Relaxed structures: Pd

Films of Pd with (110) faces were cut to different thicknesses. Each has the bulk's composition, and bare surfaces. The in-plane lattice was held at the bulk's, and all atoms relaxed.

The (110) surface of Pd (Fm-3m), 4.1 Å film, relaxed in PBEsol (GPAW):
3
Lattice="2.7414 0 0 0 3.877 0 0 0 15.7395" pbc="T T F"
Pd 1.371 1.938 6.566
Pd 0 0 7.87
Pd 1.371 1.938 9.173

The (110) surface of Pd (Fm-3m), 6.8 Å film, relaxed in PBEsol (GPAW):
5
Lattice="2.7414 0 0 0 3.877 0 0 0 18.4791" pbc="T T F"
Pd 1.371 1.938 6.589
Pd 0 0 7.826
Pd 1.371 1.938 9.24
Pd 0 0 10.653
Pd 1.371 1.938 11.89

The (110) surface of Pd (Fm-3m), 12.3 Å film, relaxed in PBEsol (GPAW):
9
Lattice="2.7414 0 0 0 3.877 0 0 0 23.9582" pbc="T T F"
Pd 1.371 1.938 6.58
Pd 0 0 7.824
Pd 1.371 1.938 9.25
Pd 0 0 10.607
Pd 1.371 1.938 11.979
Pd 0 0 13.351
Pd 1.371 1.938 14.708
Pd 0 0 16.134
Pd 1.371 1.938 17.379
